Magnetic moments of VIrO4 (I41md)

The starting structure is that of RhNbO4 (I41md), with Nb replaced by V, and Rh replaced by Ir.

VASP relaxed the atoms and the lattice in PBE+U, with PBE PAW potentials (O, V_pv, Ir), a 520 eV cutoff, Gaussian smearing of 0.05 eV, U = 3.25 eV on V d and 5×5×5 k-points along the computed cell's own vectors. r2SCAN was run once at that geometry, with no U, from the same starting spins. The spins are collinear and spin–orbit coupling is left out, so no moment has an orbital part. An atom's moment is the part within a sphere round it, so the atoms' moments needn't add up to the cell's. In a test, such moments on V to Ni lay typically 0.2 to 0.4 μB from measured ordered moments. In a test, a search of spin orders like the one below ended with antiparallel spins for three in four known antiferromagnets, and with parallel ones for seven in eight ferromagnets.

Computing times, on virtual CPUs of a shared server
Method | k-points | Work | Runs | Total CPU time
PBE+U (VASP) | 5×5×5 | 1 cell of 12 atoms, relaxed | 6 | 2.2 h
r2SCAN (VASP) | 5×5×5 | 1 cell of 12 atoms, fixed geometry | 1 | 11 min
A total includes any relaxation, mostly from another method's geometry, and further runs for band edges, spin states, other properties or references, whose cells and meshes can differ.

In a metal, r2SCAN tends to overstate moments. The PBE+U formation energy is against the pure elements, each relaxed by the same method but with no U on V. It includes the fitted corrections of Wang et al. (2021) that the Materials Project uses: −0.687 eV for each O and −1.700 eV for each V. In a test on known compounds, such values lay typically 0.05 eV per atom from measured enthalpies, and over 0.18 in one case of ten. It doesn't show whether the crystal is stable against other compounds.

Property | Method and value
Net spin moment of the 12-atom cell | PBE+U gives 3.47 μB, r2SCAN gives 3.70 μB
Formation energy | PBE+U gives −1.856 eV/atom
Volume | PBE+U gives 10.70 Å³ per atom

In PBE+U the state given has parallel spins, and no gap or one of under 0.1 eV. Its spins started with sizes of 3 μB on V and 1 μB on Ir. The crystal was first relaxed from a start with parallel spins, and two other patterns of signs were then tried at that geometry. The first state is the one given. The nearest other had antiparallel spins that cancel, and lay 17 meV per atom of V above it. An order that wasn't tried may lie lower. The relaxation kept the symmetry of the atoms and their starting spins. Any distortions of under 0.02 Å were then averaged out.

The crystal is tetragonal, I41md (No. 109), with a = 6.432 Å, c = 6.209 Å. These and the sites are of the conventional cell, and the computed one has 12 atoms.

Element | Site | Position | Spin moment in PBE+U (μB) | Spin moment in r2SCAN (μB)
O | 8b | 0.3016, 0, 0.4967 | −0.04 | −0.03
O | 8b | 0.3053, 0, 0.0026 | 0.04 | 0.07
V | 4a | 0, 0, 0.5029 | 1.29 | 1.22
Ir | 4a | 0, 0, 0.9986 | 0.34 | 0.45